Relaxed structures: MnNiF4

A uniaxial stress strained MnNiF4 along [100]. Positive strain is tensile. Indices refer to the conventional cell of the ordered crystal (Cmmm). On the tetragonal axes of the simpler crystal in which Mn and Ni aren't told apart, [100] is of the type <110>. The atoms and the rest of the lattice relaxed, so that the only stress is the imposed one.

MnNiF4 (Cmmm), -0.8% uniaxial strain along [100], spin-polarized, relaxed in PBEsol (GPAW):
{"group": "Cmmm", "cell": {"a": 6.644, "b": 6.743, "c": 3.169}, "sites": [["F", "4g", 0.1918, 0.5, 0], ["F", "4j", 0, 0.2035, 0.5], ["Mn", "2a", 0, 0, 0], ["Ni", "2c", 0, 0.5, 0.5]]}

MnNiF4 (Cmmm), -1.6% uniaxial strain along [100], spin-polarized, relaxed in PBEsol (GPAW):
{"group": "Cmmm", "cell": {"a": 6.59, "b": 6.738, "c": 3.182}, "sites": [["F", "4g", 0.1915, 0.5, 0], ["F", "4j", 0, 0.2033, 0.5], ["Mn", "2a", 0, 0, 0], ["Ni", "2c", 0, 0.5, 0.5]]}

MnNiF4 (Cmmm), -2.4% uniaxial strain along [100], spin-polarized, relaxed in PBEsol (GPAW):
{"group": "Cmmm", "cell": {"a": 6.537, "b": 6.732, "c": 3.196}, "sites": [["F", "4g", 0.1912, 0.5, 0], ["F", "4j", 0, 0.2031, 0.5], ["Mn", "2a", 0, 0, 0], ["Ni", "2c", 0, 0.5, 0.5]]}

MnNiF4 (Cmmm), -2.4% uniaxial strain along [100], other dimensions held, spin-polarized, relaxed in PBEsol (GPAW):
{"group": "Cmmm", "cell": {"a": 6.537, "b": 6.748, "c": 3.157}, "sites": [["F", "4g", 0.1919, 0.5, 0], ["F", "4j", 0, 0.204, 0.5], ["Mn", "2a", 0, 0, 0], ["Ni", "2c", 0, 0.5, 0.5]]}
